Relaxed structures: TiWSi

One point defect at a time was put into TiWSi: Si vacancy; Ti vacancy; Si-on-W antisite. The perfect cell has 24 atoms. Its lattice was held, and the atoms relaxed.

TiWSi (Pnma), relaxed in r2SCAN:
{"group": "Pnma", "cell": {"a": 6.714, "b": 3.362, "c": 8.06}, "sites": [["Si", "4c", 0.2492, 0.25, 0.8592], ["Ti", "4c", 0.0449, 0.25, 0.1675], ["W", "4c", 0.1355, 0.25, 0.5632]]}

TiWSi (Pnma), relaxed in PBEsol:
{"group": "Pnma", "cell": {"a": 6.691, "b": 3.332, "c": 8.045}, "sites": [["Si", "4c", 0.2486, 0.75, 0.859], ["Ti", "4c", 0.0452, 0.75, 0.1673], ["W", "4c", 0.135, 0.75, 0.5639]]}

TiWSi (Pnma), relaxed in r2SCAN+SOC:
{"group": "Pnma", "cell": {"a": 6.705, "b": 3.368, "c": 8.054}, "sites": [["Si", "4c", 0.2492, 0.75, 0.8592], ["Ti", "4c", 0.0447, 0.75, 0.1676], ["W", "4c", 0.1355, 0.75, 0.5631]]}

A neutral Si vacancy in TiWSi (Pnma), 24-atom cell, relaxed in r2SCAN:
23
Lattice="0 -6.7244 0 6.7137 0 0 0 3.3622 8.0604" pbc="T T T"
W 4.273 -2.522 0.515
W 4.308 -5.884 0.593
Si 1.696 -2.522 1.146
Si 1.694 -5.884 1.156
Ti 6.423 -4.19 1.321
Ti 6.423 -0.854 1.321
Ti 3.081 -4.228 2.689
Ti 3.081 -0.815 2.689
Si 5.033 -2.522 2.878
W 0.881 -2.522 3.527
W 0.844 0.841 3.515
W 5.756 -4.273 4.486
W 5.756 -0.77 4.486
Si 1.661 -4.218 5.157
Si 1.661 -0.826 5.157
Ti 3.648 -2.522 5.37
Ti 3.682 0.841 5.455
Ti 0.323 -2.522 6.688
Ti 0.293 0.841 6.715
Si 5.052 -0.869 6.93
Si 5.052 2.55 6.93
W 2.459 -0.857 7.554
W 2.459 2.538 7.554

A neutral Si vacancy in TiWSi (Pnma), 24-atom cell, relaxed in PBEsol:
23
Lattice="0 -6.6633 0 6.6909 0 0 0 3.3316 8.045" pbc="T T T"
W 4.258 -2.499 0.517
W 4.293 -5.83 0.6
Si 1.686 -2.499 1.147
Si 1.682 -5.83 1.153
Ti 6.395 -4.153 1.32
Ti 6.395 -0.845 1.32
Ti 3.068 -4.191 2.689
Ti 3.068 -0.807 2.689
Si 5.007 -2.499 2.873
W 0.869 -2.499 3.517
W 0.839 0.833 3.501
W 5.733 -4.241 4.478
W 5.733 -0.756 4.478
Si 1.661 -4.18 5.148
Si 1.661 -0.817 5.148
Ti 3.642 -2.499 5.351
Ti 3.674 0.833 5.444
Ti 0.328 -2.499 6.674
Ti 0.296 0.833 6.706
Si 5.042 -0.865 6.914
Si 5.042 2.53 6.914
W 2.456 -0.849 7.535
W 2.456 2.515 7.535

A neutral Si vacancy in TiWSi (Pnma), 24-atom cell, relaxed in r2SCAN+SOC:
23
Lattice="0 -6.7364 0 6.7053 0 0 0 3.3682 8.0539" pbc="T T T"
W 4.269 -2.526 0.513
W 4.303 -5.894 0.592
Si 1.696 -2.526 1.146
Si 1.693 -5.894 1.155
Ti 6.419 -4.197 1.322
Ti 6.419 -0.855 1.322
Ti 3.08 -4.235 2.686
Ti 3.08 -0.817 2.686
Si 5.028 -2.526 2.876
W 0.88 -2.526 3.524
W 0.846 0.842 3.512
W 5.747 -4.283 4.482
W 5.747 -0.77 4.482
Si 1.657 -4.225 5.153
Si 1.657 -0.828 5.153
Ti 3.641 -2.526 5.367
Ti 3.672 0.842 5.453
Ti 0.32 -2.526 6.683
Ti 0.291 0.842 6.708
Si 5.045 -0.87 6.923
Si 5.045 2.554 6.923
W 2.456 -0.859 7.548
W 2.456 2.543 7.548

A neutral Ti vacancy in TiWSi (Pnma), 24-atom cell, relaxed in r2SCAN:
23
Lattice="0 -6.7244 0 6.7137 0 0 0 3.3622 8.0604" pbc="T T T"
W 4.29 -5.884 0.493
W 4.235 -2.522 0.546
Si 1.68 -5.884 1.117
Si 1.648 -2.522 1.149
Ti 6.411 -4.22 1.345
Ti 6.411 -0.824 1.345
Ti 3.053 -4.213 2.663
Ti 3.053 -0.83 2.663
Si 5.028 -2.522 2.921
Si 5.031 0.841 2.916
W 0.878 0.841 3.487
W 0.911 -2.522 3.579
W 5.831 -4.187 4.55
W 5.831 -0.857 4.55
Si 1.768 -4.316 5.154
Si 1.768 -0.727 5.154
Ti 3.661 -2.522 5.391
Ti 0.28 -2.522 6.707
Ti 0.309 0.841 6.729
Si 4.971 -0.769 6.882
Si 4.971 2.45 6.882
W 2.442 -0.836 7.561
W 2.442 2.517 7.561

A neutral Ti vacancy in TiWSi (Pnma), 24-atom cell, relaxed in PBEsol:
23
Lattice="0 -6.6633 0 6.6909 0 0 0 3.3316 8.045" pbc="T T T"
W 4.272 -5.83 0.496
W 4.218 -2.499 0.556
Si 1.666 -5.83 1.112
Si 1.634 -2.499 1.15
Ti 6.381 -4.182 1.343
Ti 6.381 -0.816 1.343
Ti 3.034 -4.174 2.656
Ti 3.034 -0.824 2.656
Si 5.005 -2.499 2.92
Si 5 0.833 2.91
W 0.869 0.833 3.471
W 0.907 -2.499 3.572
W 5.813 -4.155 4.548
W 5.813 -0.843 4.548
Si 1.783 -4.286 5.14
Si 1.783 -0.711 5.14
Ti 3.654 -2.499 5.383
Ti 0.284 -2.499 6.688
Ti 0.316 0.833 6.717
Si 4.962 -0.756 6.872
Si 4.962 2.422 6.872
W 2.437 -0.825 7.54
W 2.437 2.491 7.54

A neutral Ti vacancy in TiWSi (Pnma), 24-atom cell, relaxed in r2SCAN+SOC:
23
Lattice="0 -6.7364 0 6.7053 0 0 0 3.3682 8.0539" pbc="T T T"
W 4.285 -5.894 0.492
W 4.231 -2.526 0.546
Si 1.678 -5.894 1.117
Si 1.647 -2.526 1.148
Ti 6.405 -4.227 1.345
Ti 6.405 -0.826 1.345
Ti 3.051 -4.221 2.66
Ti 3.051 -0.832 2.66
Si 5.022 -2.526 2.919
Si 5.026 0.842 2.911
W 0.876 0.842 3.485
W 0.909 -2.526 3.576
W 5.822 -4.195 4.545
W 5.822 -0.857 4.545
Si 1.764 -4.322 5.15
Si 1.764 -0.731 5.15
Ti 3.653 -2.526 5.389
Ti 0.278 -2.526 6.701
Ti 0.308 0.842 6.723
Si 4.966 -0.771 6.878
Si 4.966 2.455 6.878
W 2.439 -0.838 7.556
W 2.439 2.522 7.556

A neutral Si-on-W antisite in TiWSi (Pnma), 24-atom cell, relaxed in r2SCAN:
24
Lattice="0 -6.7244 0 6.7137 0 0 0 3.3622 8.0604" pbc="T T T"
W 4.271 -2.522 0.48
Si 4.205 -5.884 0.612
Si 1.631 -5.884 1.134
Si 1.653 -2.522 1.1
Ti 6.397 -4.204 1.351
Ti 6.397 -0.84 1.351
Ti 3.033 -4.189 2.677
Ti 3.033 -0.855 2.677
Si 5.026 -2.522 2.867
Si 4.979 0.841 2.894
W 0.92 -2.522 3.513
W 0.895 0.841 3.515
W 5.807 -4.212 4.52
W 5.807 -0.831 4.52
Si 1.686 -4.214 5.19
Si 1.686 -0.829 5.19
Ti 3.656 -2.522 5.326
Ti 3.69 0.841 5.37
Ti 0.349 -2.522 6.712
Ti 0.289 0.841 6.735
Si 5.052 -0.888 6.915
Si 5.052 2.569 6.915
W 2.523 -0.883 7.581
W 2.523 2.565 7.581

A neutral Si-on-W antisite in TiWSi (Pnma), 24-atom cell, relaxed in PBEsol:
24
Lattice="0 -6.6633 0 6.6909 0 0 0 3.3316 8.045" pbc="T T T"
W 4.256 -2.499 0.478
Si 4.183 -5.83 0.641
Si 1.615 -5.83 1.129
Si 1.64 -2.499 1.093
Ti 6.368 -4.166 1.35
Ti 6.368 -0.831 1.35
Ti 3.019 -4.15 2.672
Ti 3.019 -0.848 2.672
Si 5.004 -2.499 2.86
Si 4.959 0.833 2.901
W 0.917 -2.499 3.5
W 0.89 0.833 3.501
W 5.793 -4.17 4.518
W 5.793 -0.828 4.518
Si 1.688 -4.18 5.179
Si 1.688 -0.817 5.179
Ti 3.646 -2.499 5.307
Ti 3.685 0.833 5.363
Ti 0.36 -2.499 6.685
Ti 0.283 0.833 6.721
Si 5.039 -0.892 6.903
Si 5.039 2.558 6.903
W 2.518 -0.876 7.559
W 2.518 2.542 7.559

A neutral Si-on-W antisite in TiWSi (Pnma), 24-atom cell, relaxed in r2SCAN+SOC:
24
Lattice="0 -6.7364 0 6.7053 0 0 0 3.3682 8.0539" pbc="T T T"
W 4.266 -2.526 0.478
Si 4.204 -5.894 0.607
Si 1.63 -5.894 1.135
Si 1.653 -2.526 1.1
Ti 6.39 -4.212 1.35
Ti 6.39 -0.84 1.35
Ti 3.031 -4.197 2.674
Ti 3.031 -0.856 2.674
Si 5.02 -2.526 2.864
Si 4.972 0.842 2.891
W 0.919 -2.526 3.511
W 0.895 0.842 3.514
W 5.799 -4.22 4.515
W 5.799 -0.832 4.515
Si 1.683 -4.22 5.186
Si 1.683 -0.832 5.186
Ti 3.651 -2.526 5.325
Ti 3.683 0.842 5.367
Ti 0.344 -2.526 6.708
Ti 0.29 0.842 6.727
Si 5.046 -0.887 6.909
Si 5.046 2.571 6.909
W 2.52 -0.887 7.576
W 2.52 2.571 7.576
